Relaxed structures: AsFe2SbO6

One point defect at a time was put into AsFe2SbO6: O vacancy (2-fold site); Fe vacancy (6-fold site); H interstitial. The perfect cell has 30 atoms. Its lattice was held, and the atoms relaxed.

AsFe2SbO6 (R3m), spin-polarized, relaxed in PBE (VASP):
{"group": "R3m", "cell": {"a": 5.636, "c": 14.635}, "sites": [["As", "3a", 0, 0, 0.9651], ["Fe", "3a", 0, 0, 0.2849], ["Fe", "3a", 0, 0, 0.7735], ["O", "9b", 0.0226, 0.5113, 0.0559], ["O", "9b", 0.0263, 0.5132, 0.5574], ["Sb", "3a", 0, 0, 0.4828]]}

A neutral O vacancy (2-fold site) in AsFe2SbO6 (R3m), 30-atom cell, spin-polarized, relaxed in PBE (VASP):
29
Lattice="-2.8178 -4.8806 0 5.6356 0 0 0 0 14.6352" pbc="T T T"
O 2.818 -0.428 0.827
O -1.507 -2.698 0.88
O 1.507 -2.698 0.88
Fe 0 -3.594 1.598
Sb 2.818 -1.937 2.252
O -1.28 -4.089 3.276
O 1.28 -4.089 3.276
O 0 -1.822 3.344
Fe 0 -0.079 4.171
As 0 -3.327 4.386
O 2.818 -3.359 5.62
O 1.343 -0.71 5.751
O 4.293 -0.71 5.751
Fe 2.818 -1.69 6.455
Sb 2.818 -4.831 7.033
O 1.6 -2.073 8.079
O 4.035 -2.073 8.079
Fe 0 -2.575 9.005
As 2.818 -1.913 9.551
O -1.524 -3.281 10.324
O 1.524 -3.281 10.324
O 0 -1.249 10.536
Fe 2.818 -4.425 11.227
Sb 0 -2.687 11.97
O 1.269 -1.231 13.046
O 4.366 -1.231 13.046
O 2.818 -3.751 13.054
Fe 2.818 -1.988 14.08
As 0 -0.379 14.113

A neutral Fe vacancy (6-fold site) in AsFe2SbO6 (R3m), 30-atom cell, spin-polarized, relaxed in PBE (VASP):
29
Lattice="-2.8178 -4.8806 0 5.6356 0 0 0 0 14.6352" pbc="T T T"
O 1.479 -2.4 0.823
O 4.157 -2.4 0.823
O 2.818 -0.081 0.823
Fe 0 -3.254 1.651
Sb 2.818 -1.627 2.26
O -1.223 -3.96 2.958
O 1.223 -3.96 2.958
O 0 -1.842 2.958
As 0 -3.254 4.171
O 2.818 -3.224 5.788
O 1.435 -0.828 5.788
O 4.201 -0.828 5.788
Fe 2.818 -1.627 6.6
Sb 0 0 6.941
O 1.531 -2.37 8.219
O 4.105 -2.37 8.219
O 2.818 -0.141 8.219
Fe 0 -3.254 9.076
As 2.818 -1.627 9.328
O -1.313 -4.012 10.616
O 1.313 -4.012 10.616
O 0 -1.738 10.616
Fe 0 0 11.353
Sb 0 -3.254 11.984
O 2.818 -3.379 13.072
O 1.3 -0.751 13.072
O 4.335 -0.751 13.072
Fe 2.818 -1.627 13.954
As 0 0 14.173

A neutral H interstitial in AsFe2SbO6 (R3m), 30-atom cell, spin-polarized, relaxed in PBE (VASP):
31
Lattice="-2.8178 -4.8806 0 5.6356 0 0 0 0 14.6352" pbc="T T T"
H 0 0 0.758
O 1.512 -2.381 0.957
O 4.124 -2.381 0.957
O 2.818 -0.119 0.957
Fe 0 -3.254 1.683
Sb 2.818 -1.627 2.355
O -1.294 -4.001 3.352
O 1.294 -4.001 3.352
O 0 -1.76 3.352
Fe 0 0 4.24
As 0 -3.254 4.452
O 2.818 -3.369 5.733
O 1.309 -0.756 5.733
O 4.327 -0.756 5.733
Fe 2.818 -1.627 6.459
Sb 0 0 7.104
O 1.525 -2.373 8.145
O 4.11 -2.373 8.145
O 2.818 -0.134 8.145
Fe 0 -3.254 9.004
As 2.818 -1.627 9.236
O -1.291 -3.999 10.535
O 1.291 -3.999 10.535
O 0 -1.763 10.535
Fe 0 0 11.117
Sb 0 -3.254 11.905
O 2.818 -3.328 13.108
O 1.345 -0.776 13.108
O 4.291 -0.776 13.108
As 0 0 13.883
Fe 2.818 -1.627 14.193
